Relaxed structures: MgY2Ga2

One point defect at a time was put into MgY2Ga2: Mg vacancy; Y-on-Ga antisite. The perfect cell has 30 atoms. Its lattice was held, and the atoms relaxed.

A neutral Mg vacancy in MgY2Ga2 (P4/mbm), 30-atom cell, relaxed in r2SCAN:
{"group": "P4/m", "cell": {"a": 7.378, "c": 12.849}, "sites": [["Ga", "4j", 0.123, 0.3761, 0], ["Ga", "8l", 0.123, 0.375, 0.3317], ["Mg", "1c", 0.5, 0.5, 0], ["Mg", "2g", 0, 0, 0.3437], ["Mg", "2h", 0.5, 0.5, 0.3321], ["Y", "4k", 0.1759, 0.6701, 0.5], ["Y", "8l", 0.1736, 0.6723, 0.1657]]}

A neutral Mg vacancy in MgY2Ga2 (P4/mbm), 30-atom cell, relaxed in PBEsol:
{"group": "P4/m", "cell": {"a": 7.305, "c": 12.708}, "sites": [["Ga", "4j", 0.1245, 0.3731, 0], ["Ga", "8l", 0.1246, 0.374, 0.3321], ["Mg", "1c", 0.5, 0.5, 0], ["Mg", "2g", 0, 0, 0.3431], ["Mg", "2h", 0.5, 0.5, 0.332], ["Y", "4k", 0.175, 0.6695, 0.5], ["Y", "8l", 0.1721, 0.6721, 0.1661]]}

A neutral Y-on-Ga antisite in MgY2Ga2 (P4/mbm), 30-atom cell, relaxed in r2SCAN:
{"group": "Amm2", "cell": {"a": 12.849, "b": 10.433, "c": 10.433}, "sites": [["Ga", "2a", 0, 0, 0.1217], ["Ga", "4c", 0.3314, 0, 0.8795], ["Ga", "4c", 0.3347, 0, 0.1248], ["Ga", "4d", 0, 0.1227, 0.5127], ["Ga", "8f", 0.338, 0.1245, 0.4969], ["Mg", "4d", 0, 0.2284, 0.2468], ["Mg", "8f", 0.3421, 0.25, 0.7512], ["Y", "2a", 0, 0, 0.849], ["Y", "2b", 0.5, 0, 0.3252], ["Y", "2b", 0.5, 0, 0.6758], ["Y", "4c", 0.1696, 0, 0.329], ["Y", "4c", 0.1847, 0, 0.6603], ["Y", "4e", 0.5, 0.1733, 0.0007], ["Y", "8f", 0.173, 0.1786, 0.007]]}

A neutral Y-on-Ga antisite in MgY2Ga2 (P4/mbm), 30-atom cell, relaxed in PBEsol:
{"group": "Amm2", "cell": {"a": 12.708, "b": 10.331, "c": 10.331}, "sites": [["Ga", "2a", 0, 0, 0.1237], ["Ga", "4c", 0.3311, 0, 0.8783], ["Ga", "4c", 0.3346, 0, 0.1256], ["Ga", "4d", 0, 0.1242, 0.5106], ["Ga", "8f", 0.3382, 0.1253, 0.4972], ["Mg", "4d", 0, 0.2301, 0.2477], ["Mg", "8f", 0.3411, 0.2497, 0.7509], ["Y", "2a", 0, 0, 0.8522], ["Y", "2b", 0.5, 0, 0.3257], ["Y", "2b", 0.5, 0, 0.6757], ["Y", "4c", 0.1695, 0, 0.329], ["Y", "4c", 0.1826, 0, 0.6598], ["Y", "4e", 0.5, 0.1724, 0.0004], ["Y", "8f", 0.1725, 0.178, 0.0069]]}
